Computed properties of CdHfNbC (P2/m)

This crystal was built from MgHf2C (R-3m) by making a 1 + 1 superlattice of Hf and Nb (11-20) planes (on the ordered crystal's own axes), then replacing Mg by Cd.

Method
The geometry is from r2SCAN (our DFT code, 500 eV cutoff) under symmetry constraints. Values from the hybrid HSE06 (our DFT code) and PBEsol (our DFT code) follow a separate relaxation.

Computing times, on virtual CPUs of a shared AMD EPYC server
Method | k-points | One run
r2SCAN (our DFT code) | 11×7×5 | 1.7 min on 1 CPU
r2SCAN (VASP) | 11×7×5 | not given
PBEsol (our DFT code) | 11×7×5 | 63 s on 1 CPU
OFR2 (VASP) | 11×7×5 | not given
r2SCAN+SOC (our DFT code) | 11×7×5 | 2.1 min on 2 CPUs
HSE06 (our DFT code) | 9×6×4 | 51 s on 6 CPUs
One run is the wall time to compute the 8-atom cell from scratch, at fixed geometry with those k-points, plus any analysis of its bands, orbitals and charges, which differs between methods.

The formation energy's elemental references include diamond-cubic C. HSE06 tends to make a metal's bands too wide and its moments too large, so a GGA is often nearer to measurement. The density of states is a broadened average over interpolated bands, and can be 20% or more from the value at the Fermi level itself.

Structure
The crystal is monoclinic (P2/m). Its primitive cell in fractional coordinates:
a, b, c = 3.224, 5.56, 7.623 Å; α, β, γ = 104.29°, 90°, 90°
C 0 0.5 0.5
C 0.5 0 0.5
Cd 0 0 0
Cd 0.5 0.5 0
Nb 0 0.2188 0.658
Nb 0 0.7812 0.342
Hf 0.5 0.7261 0.6707
Hf 0.5 0.2739 0.3293

Properties
Formation energy (eV/atom): r2SCAN gives −0.538, HSE06 gives −0.543, PBEsol gives −0.499
Volume per atom (Å³): r2SCAN gives 16.55, HSE06 gives 16.61, PBEsol gives 16.13
Bulk modulus (GPa): r2SCAN gives 134, HSE06 gives 136, PBEsol gives 141
Density of states at E_F (states/eV per atom): r2SCAN gives 0.50, HSE06 gives 0.35, PBEsol gives 0.57
Shear modulus (GPa): r2SCAN gives 73, HSE06 gives 85, PBEsol gives 71
Debye temperature from elasticity (K): r2SCAN gives 354, HSE06 gives 380, PBEsol gives 348

It has no band gap in r2SCAN, and the states at the Fermi level are mainly Nb d and Hf d. It has none in HSE06 either.

Stability
At 0 K, PBEsol finds no imaginary vibration at the zone centre.